Relaxed structures: NiZn

In NiZn, every Zn atom was replaced by Mn, Fe or Hg. Each began in the structure of NiZn, and the atoms and the lattice relaxed within its symmetry.

NiFe (Pm-3m), held on the lattice of NiZn, spin-polarized, relaxed in PBEsol (GPAW):
{"group": "Pm-3m", "cell": {"a": 2.843}, "sites": [["Fe", "1b", 0.5, 0.5, 0.5], ["Ni", "1a", 0, 0, 0]]}
